Monoclinic Ti4Te3Se from first principles

This crystal was derived from HfSe (I41md) by replacing 75% of the Se by Te in an ordered pattern, then replacing Hf by Ti.

Method
We optimised the atoms and lattice with plane-wave r2SCAN in our DFT code, keeping the symmetry. For comparison we relaxed it with the hybrid HSE06 (our DFT code) and PBEsol (our DFT code).

Computing times, on virtual CPUs of a shared AMD EPYC server
Method | k-points | One run
r2SCAN (our DFT code) | 7×7×7 | 2.6 min on 1 CPU
PBEsol (our DFT code) | 7×7×7 | 1.8 min on 1 CPU
LAK (VASP) | 7×7×7 | not given
HSE06 (our DFT code) | 7×7×7 | 2.1 min on 8 CPUs
RPA@r2SCAN (VASP) | n/a | not given
One run is the wall time to compute the 8-atom cell from scratch, at fixed geometry with those k-points, plus any analysis of its bands, orbitals and charges, which differs between methods. The RPA's time for a cell covers about twenty starts of its program, on the primitive cell and several k-meshes, which count as one run.

Properties
Property | Method and value
Formation energy (eV/atom) | r2SCAN gives −0.818, HSE06 gives −0.825, PBEsol gives −0.815
Volume per atom (Å³) | r2SCAN gives 20.23, HSE06 gives 19.70, PBEsol gives 19.48
Bulk modulus (GPa) | HSE06 gives 109, PBEsol gives 108
Shear modulus (GPa) | HSE06 gives 67, PBEsol gives 65
Debye temperature from elasticity (K) | HSE06 gives 381, PBEsol gives 377
Highest TO phonon at Γ (cm⁻¹) | r2SCAN gives 271, HSE06 gives 286, PBEsol gives 286

It has no band gap in r2SCAN. It has none in HSE06 either.

Stability
At 0 K, r2SCAN finds no imaginary vibration at the zone centre. The RPA's numerical error is about 5 meV per atom in a crystal with a clear gap and 15 in one without, or at times three times that, so it doesn't resolve smaller differences. In RPA@r2SCAN (VASP), at the r2SCAN geometry, this crystal's formation energy from the elements is −0.832 eV/atom.

Structure
The crystal is monoclinic (C2). Its primitive cell in JSON:
{"lattice_angstrom": [[-3.5931, 3.5947, 0.0], [-3.5958, -3.5974, 0.0], [1.7979, 1.7987, 6.2612]], "species": ["Te", "Te", "Te", "Se", "Ti", "Ti", "Ti", "Ti"], "fractional": [[0.9975, 0.421, 0.8325], [0.5025, 0.9115, 0.8325], [0.75, 0.9149, 0.3298], [0.25, 0.4178, 0.3356], [0.0094, 0.0167, 0.0112], [0.4906, 0.4945, 0.0112], [0.75, 0.4947, 0.4895], [0.25, 0.9969, 0.4937]]}